Relaxed structures: Ba2YNbO6

Biaxial strain was applied to Ba2YNbO6 in the (110) plane. Positive strain is tensile. The atoms and the rest of the lattice relaxed, so that the only stress is the imposed one.

Ba2YNbO6 (Fm-3m), -1.5% biaxial strain in the (110) plane, relaxed in PBE (VASP):
{"group": "Immm", "cell": {"a": 5.923, "b": 6.081, "c": 8.376}, "sites": [["Ba", "4j", 0, 0.5, 0.2482], ["Nb", "2c", 0, 0, 0.5], ["O", "4i", 0, 0, 0.2632], ["O", "8n", 0.238, 0.2344, 0.5], ["Y", "2a", 0, 0, 0]]}

Ba2YNbO6 (Fm-3m), -1.5% biaxial strain in the (110) plane, relaxed in PBEsol (SIESTA):
{"group": "Immm", "cell": {"a": 5.861, "b": 6.016, "c": 8.289}, "sites": [["Ba", "4j", 0, 0.5, 0.2485], ["Nb", "2c", 0, 0, 0.5], ["O", "4i", 0, 0, 0.2625], ["O", "8n", 0.2387, 0.2351, 0.5], ["Y", "2a", 0, 0, 0]]}

Ba2YNbO6 (Fm-3m), -0.75% biaxial strain in the (110) plane, relaxed in PBE (VASP):
{"group": "Immm", "cell": {"a": 5.968, "b": 6.047, "c": 8.44}, "sites": [["Ba", "4j", 0, 0.5, 0.249], ["Nb", "2c", 0, 0, 0.5], ["O", "4i", 0, 0, 0.2636], ["O", "8n", 0.237, 0.2352, 0.5], ["Y", "2a", 0, 0, 0]]}

Ba2YNbO6 (Fm-3m), -0.75% biaxial strain in the (110) plane, relaxed in PBEsol (SIESTA):
{"group": "Immm", "cell": {"a": 5.906, "b": 5.983, "c": 8.352}, "sites": [["Ba", "4j", 0, 0.5, 0.2493], ["Nb", "2c", 0, 0, 0.5], ["O", "4i", 0, 0, 0.2629], ["O", "8n", 0.2377, 0.2359, 0.5], ["Y", "2a", 0, 0, 0]]}

Ba2YNbO6 (Fm-3m), +0.75% biaxial strain in the (110) plane, relaxed in PBE (VASP):
{"group": "Immm", "cell": {"a": 5.98, "b": 6.058, "c": 8.568}, "sites": [["Ba", "4j", 0, 0.5, 0.2488], ["Nb", "2c", 0, 0, 0.5], ["O", "4i", 0, 0, 0.2644], ["O", "8n", 0.2369, 0.2349, 0.5], ["Y", "2a", 0, 0, 0]]}

Ba2YNbO6 (Fm-3m), +0.75% biaxial strain in the (110) plane, relaxed in PBEsol (SIESTA):
{"group": "Immm", "cell": {"a": 5.918, "b": 5.995, "c": 8.479}, "sites": [["Ba", "4j", 0, 0.5, 0.249], ["Nb", "2c", 0, 0, 0.5], ["O", "4i", 0, 0, 0.2637], ["O", "8n", 0.2375, 0.2357, 0.5], ["Y", "2a", 0, 0, 0]]}

Ba2YNbO6 (Fm-3m), +1.5% biaxial strain in the (110) plane, relaxed in PBE (VASP):
{"group": "Immm", "cell": {"a": 5.947, "b": 6.103, "c": 8.631}, "sites": [["Ba", "4j", 0, 0.5, 0.2473], ["Nb", "2c", 0, 0, 0.5], ["O", "4i", 0, 0, 0.2648], ["O", "8n", 0.2378, 0.2338, 0.5], ["Y", "2a", 0, 0, 0]]}

Ba2YNbO6 (Fm-3m), +1.5% biaxial strain in the (110) plane, relaxed in r2SCAN (our DFT code):
{"group": "Immm", "cell": {"a": 5.917, "b": 6.072, "c": 8.587}, "sites": [["Ba", "4j", 0, 0.5, 0.2478], ["Nb", "2c", 0, 0, 0.5], ["O", "4i", 0, 0, 0.265], ["O", "8n", 0.2375, 0.2338, 0.5], ["Y", "2a", 0, 0, 0]]}

Ba2YNbO6 (Fm-3m), +1.5% biaxial strain in the (110) plane, relaxed in PBEsol (SIESTA):
{"group": "Immm", "cell": {"a": 5.885, "b": 6.04, "c": 8.542}, "sites": [["Ba", "4j", 0, 0.5, 0.2479], ["Nb", "2c", 0, 0, 0.5], ["O", "4i", 0, 0, 0.264], ["O", "8n", 0.2384, 0.2346, 0.5], ["Y", "2a", 0, 0, 0]]}

Ba2YNbO6 (Fm-3m), +1.5% biaxial strain in the (110) plane, other dimensions held, relaxed in PBE (VASP):
{"group": "Immm", "cell": {"a": 6.013, "b": 6.103, "c": 8.631}, "sites": [["Ba", "4j", 0, 0.5, 0.2483], ["Nb", "2c", 0, 0, 0.5], ["O", "4i", 0, 0, 0.2649], ["O", "8n", 0.2367, 0.2343, 0.5], ["Y", "2a", 0, 0, 0]]}

Ba2YNbO6 (Fm-3m), +1.5% biaxial strain in the (110) plane, other dimensions held, relaxed in PBEsol (SIESTA):
{"group": "Immm", "cell": {"a": 5.951, "b": 6.04, "c": 8.542}, "sites": [["Ba", "4j", 0, 0.5, 0.2486], ["Nb", "2c", 0, 0, 0.5], ["O", "4i", 0, 0, 0.2641], ["O", "8n", 0.2374, 0.235, 0.5], ["Y", "2a", 0, 0, 0]]}
